Relaxed structures: Hf3ZrO8

In Hf3ZrO8, every O atom was replaced by S or Se. Each began in the structure of Hf3ZrO8, and the atoms and the lattice relaxed within its symmetry.

Hf3ZrS8 (Pmm2), unstable to distortion according to a learned potential, relaxed in PBE (VASP):
{"group": "Pmm2", "cell": {"a": 4.388, "b": 8.761, "c": 6.411}, "sites": [["Hf", "1d", 0.5, 0.5, 0.5007], ["Hf", "2g", 0, 0.2508, 0.9998], ["S", "1a", 0, 0, 0.1971], ["S", "1a", 0, 0, 0.7011], ["S", "1b", 0, 0.5, 0.1981], ["S", "1b", 0, 0.5, 0.6975], ["S", "2h", 0.5, 0.2518, 0.3006], ["S", "2h", 0.5, 0.2529, 0.8024], ["Zr", "1c", 0.5, 0, 0.4998]]}

Hf3ZrSe8 (Pmm2), relaxed in PBE (VASP):
{"group": "Pmm2", "cell": {"a": 4.628, "b": 9.218, "c": 6.746}, "sites": [["Hf", "1d", 0.5, 0.5, 0.5006], ["Hf", "2g", 0, 0.2507, 0.9994], ["Se", "1a", 0, 0, 0.2003], ["Se", "1a", 0, 0, 0.7036], ["Se", "1b", 0, 0.5, 0.2005], ["Se", "1b", 0, 0.5, 0.6998], ["Se", "2h", 0.5, 0.2517, 0.2981], ["Se", "2h", 0.5, 0.2525, 0.7998], ["Zr", "1c", 0.5, 0, 0.5006]]}
